Trigonal Hf2Sn3O10 from first principles

Hf2Sn3O10 was modelled from Hf2Zr3O10 (R-3m; itself made from ZrO2 by substitution) by replacing Zr by Sn.

We optimised the atoms and lattice with plane-wave PBE in VASP, keeping the symmetry. We then ran r2SCAN+rVV10 (VASP) on the result. For comparison we relaxed it with the machine-learned potential SevenNet-l3i5.

Computing times, on virtual CPUs of a shared server
Method | k-points | One run
PBE (VASP) | 8×8×8 | 2.5 min on 4 CPUs
r2SCAN+rVV10 (VASP) | 8×8×8 | 9.8 min on 8 CPUs
SevenNet-l3i5 | n/a | 1.3 s on 1 CPU
One run is the wall time to compute the 15-atom cell from scratch, at fixed geometry with those k-points, plus any analysis of its bands, orbitals and charges, which differs between methods.

A machine-learned potential finds that this structure, once disturbed, distorts and gains at least 91 meV per atom.

Trigonal, R-3m (No. 166, hexagonal axes), with a = 3.571 Å, c = 45.593 Å
O 6c (0, 0, 0.1507), 6c (0, 0, 0.4513), 6c (0, 0, 0.2483), 6c (0, 0, 0.0508), 6c (0, 0, 0.3504)
Sn 6c (0, 0, 0.4010), 3a (0, 0, 0)
Hf 6c (0, 0, 0.1989)

Hf has 8 O at 2.19 to 2.25 Å; Sn has 8 O at 2.20 to 2.31 Å.

At 0 K, SevenNet-l3i5 finds it unstable, with imaginary vibration in a supercell of 60 atoms (down to 242i cm⁻¹).

Band gap (eV): PBE gives 1.06, r2SCAN+rVV10 gives 1.48
Formation energy (eV/atom): PBE gives −2.226, SevenNet-l3i5 gives −2.213
Volume per atom (Å³): PBE gives 11.19, SevenNet-l3i5 gives 11.26
Bulk modulus (GPa): SevenNet-l3i5 gives 158
Harmonic-mean electron mass (m_e): PBE gives 0.313
Harmonic-mean hole mass (m_e): PBE gives 1.50

In PBE the gap is indirect; the valence edge is mainly O p; the conduction edge is mainly Sn s, O p and O s. Local-orbital RPBE in the program SIESTA disagrees on the band gap, giving 0.68 eV.